Trigonal Mg6S3SeTe2 from first principles

This crystal was derived from Cd6S3SeTe2 (P3m1; itself made from CdTe by substitution) by replacing Cd by Mg.

GPAW relaxed the cell in LDA, with GPAW's LDA PAW data sets, plane waves to 550 eV, Gaussian smearing of 0.02 eV. That geometry also served for the hybrid HSEsol (VASP) and r2SCAN+D3(BJ) (VASP). A copy was also relaxed with the machine-learned potential PET-OMAD-S.

Computing times, on virtual CPUs of a shared server
Method | k-points | One run
LDA (GPAW) | 8×8×2 | 3 min on 4 CPUs
r2SCAN+D3(BJ) (VASP) | 8×8×2 | not given
HSEsol (VASP) | 5×5×1 | not given
PET-OMAD-S | n/a | under 1 s on 1 CPU
One run is the wall time to compute the 12-atom cell from scratch, at fixed geometry with those k-points, plus any analysis of its bands, orbitals and charges, which differs between methods.

Spin-orbit coupling is left out of the properties listed below, though the crystal holds Te. The formation energy's elemental references include the S8 molecule.

The crystal is trigonal (P3m1). Its primitive cell in POSCAR format:
Mg6S3SeTe2
1.0
0 -3.6217 2.091
0 3.6217 2.091
-20.2164 0 0
S Se Mg Te
3 1 6 2
Direct
0.6667 0.3333 0.1158
0.6667 0.3333 0.4582
0.3333 0.6667 0.9663
0.6667 0.3333 0.8074
0.6667 0.3333 0.9963
0.3333 0.6667 0.1451
0.6667 0.3333 0.3385
0.3333 0.6667 0.488
0.6667 0.3333 0.6812
0.3333 0.6667 0.8466
0.3333 0.6667 0.2818
0.3333 0.6667 0.6247

Property | Method and value
Band gap (eV) | LDA gives 1.34, HSEsol gives 2.27, r2SCAN+D3(BJ) gives 2.10
Formation energy (eV/atom) | LDA gives −1.206, PET-OMAD-S gives −1.149
Volume per atom (Å³) | LDA gives 25.52, PET-OMAD-S gives 26.39
Bulk modulus (GPa) | PET-OMAD-S gives 45
Harmonic-mean electron mass (m_e) | LDA gives 0.222
Harmonic-mean hole mass (m_e) | LDA gives 0.48

In LDA the gap is direct; the valence edge is mainly Te p.

At 0 K, PET-OMAD-S finds no imaginary vibration in a supercell of 48 atoms.